Relaxed structures: Li3N

Biaxial strain was applied to Li3N in the (10-10) plane. Positive strain is tensile. The atoms and the rest of the lattice relaxed, so that the only stress is the imposed one.

Li3N (P63/mmc), relaxed in LDA (VASP):
{"group": "P6_3/mmc", "cell": {"a": 3.458, "c": 6.16}, "sites": [["Li", "2b", 0, 0, 0.25], ["Li", "4f", "1/3", "2/3", 0.5776], ["N", "2c", "1/3", "2/3", 0.25]]}

Li3N (P63/mmc), +0.75% biaxial strain in the (10-10) plane, relaxed in LDA (VASP):
{"group": "Cmcm", "cell": {"a": 3.484, "b": 5.968, "c": 6.206}, "sites": [["Li", "4c", 0, 0.0019, 0.75], ["Li", "8f", 0, 0.3335, 0.0778], ["N", "4c", 0, 0.3358, 0.75]]}

Li3N (P63/mmc), +1.5% biaxial strain in the (10-10) plane, relaxed in LDA (VASP):
{"group": "Cmcm", "cell": {"a": 3.51, "b": 5.949, "c": 6.252}, "sites": [["Li", "4c", 0, 0.0039, 0.75], ["Li", "8f", 0, 0.3336, 0.0779], ["N", "4c", 0, 0.3383, 0.75]]}

Li3N (P63/mmc), +2.25% biaxial strain in the (10-10) plane, relaxed in LDA (VASP):
{"group": "Cmcm", "cell": {"a": 3.536, "b": 5.93, "c": 6.298}, "sites": [["Li", "4c", 0, 0.0058, 0.75], ["Li", "8f", 0, 0.3337, 0.0781], ["N", "4c", 0, 0.3406, 0.75]]}

Li3N (P63/mmc), +2.25% biaxial strain in the (10-10) plane, other dimensions held, relaxed in LDA (VASP):
{"group": "Cmcm", "cell": {"a": 3.536, "b": 5.989, "c": 6.298}, "sites": [["Li", "4c", 0, 0.0042, 0.75], ["Li", "8f", 0, 0.3337, 0.0776], ["N", "4c", 0, 0.3386, 0.75]]}
